Orthorhombic YScCoNi from first principles

The starting structure is that of YNi (P2_1/c), with half of the Ni replaced by Co and half of the Y replaced by Sc in one ordered arrangement.

How was it computed?
Structure relaxed by PBE in the program VASP. Relaxed separately: the machine-learned potential SevenNet-0.

Computing times, on virtual CPUs of a shared server
Method | k-points | One run
PBE (VASP) | 9×7×5 | not given
TPSS (Quantum ESPRESSO) | 9×7×5 | 15 min on 8 CPUs
SevenNet-0 | n/a | under 1 s on 1 CPU
One run is the wall time to compute the 8-atom cell from scratch, at fixed geometry with those k-points, plus any analysis of its bands, orbitals and charges, which differs between methods.

The density of states is a broadened average over interpolated bands, and can be 20% or more from the value at the Fermi level itself. The properties listed below are for a state with no moment on Co or Ni.

What does the calculation predict?
Formation energy (eV/atom): PBE gives −0.318, SevenNet-0 gives −0.359
Volume per atom (Å³): PBE gives 18.34, SevenNet-0 gives 18.42
Bulk modulus (GPa): SevenNet-0 gives 95
Density of states at E_F (states/eV per atom): PBE gives 0.86

It has no band gap in PBE.

What is known of its stability?
At 0 K, SevenNet-0 finds no imaginary vibration in a supercell of 64 atoms.

Where are the atoms?
The crystal is orthorhombic (Pmc21). Its primitive cell in JSON:
{"lattice_angstrom": [[3.9111, 0.0, 0.0017], [0.0, 5.3985, 0.0], [-0.003, 0.0, 6.9507]], "species": ["Sc", "Sc", "Co", "Co", "Ni", "Ni", "Y", "Y"], "fractional": [[0.25, 0.1217, 0.6815], [0.25, 0.8783, 0.1815], [0.25, 0.6493, 0.5303], [0.25, 0.3507, 0.0303], [0.75, 0.1106, 0.9647], [0.75, 0.8894, 0.4647], [0.75, 0.6192, 0.8235], [0.75, 0.3808, 0.3235]]}